Crystal record: MgCd3Zn4Se8 (P3m1)

MgCd3Zn4Se8 was built from CdZnSe2 (P3m1; itself made from CdSe by substitution) by replacing 25% of the Cd by Mg in an ordered pattern.

Structure relaxed by PBE in the program VASP. Also run on that structure: the hybrid HSE06@PBE (GPAW). Relaxed separately: the machine-learned potential PET-MAD-S 1.6.

Computing times, on virtual CPUs of a shared server
Method | k-points | One run
PBE (VASP) | 4×4×4 | not given
HSE06@PBE (GPAW) | 2×2×2 | 4.2 min on 4 CPUs
PET-MAD-S 1.6 | n/a | under 1 s on 1 CPU
One run is the wall time to compute the 16-atom cell from scratch, at fixed geometry with those k-points, plus any analysis of its bands, orbitals and charges, which differs between methods.

The crystal is trigonal (P3m1). Its primitive cell in POSCAR format:
MgCd3Zn4Se8
1.0
0 0 6.9176
8.3783 0 0
-4.1891 7.2558 0
Zn Se Mg Cd
4 8 1 3
Direct
0.5002 0.0022 0.0011
0.4989 0 0.5
0.5002 0.4989 0.0011
0.5002 0.4989 0.4978
0.8593 0.0087 0.0043
0.8569 0 0.5
0.8593 0.4957 0.0043
0.8593 0.4957 0.4913
0.3802 0.3333 0.1667
0.3917 0.3341 0.667
0.3917 0.833 0.1659
0.3917 0.833 0.667
0.0024 0.3333 0.1667
0.0049 0.3352 0.6676
0.0049 0.8324 0.1648
0.0049 0.8324 0.6676

Property | Method and value
Band gap (eV) | PBE gives 0.88, HSE06@PBE gives 1.74
Formation energy (eV/atom) | PBE gives −0.719, PET-MAD-S 1.6 gives −0.879
Volume per atom (Å³) | PBE gives 26.28, PET-MAD-S 1.6 gives 25.39
Bulk modulus (GPa) | PET-MAD-S 1.6 gives 53
Harmonic-mean electron mass (m_e) | PBE gives 0.091
Harmonic-mean hole mass (m_e) | PBE gives 0.26

In PBE the gap is direct in this ordered cell; the valence edge is mainly Se p; the conduction edge is mainly Zn s and Se s.

At 0 K, PET-MAD-S 1.6 finds no imaginary vibration in a supercell of 32 atoms.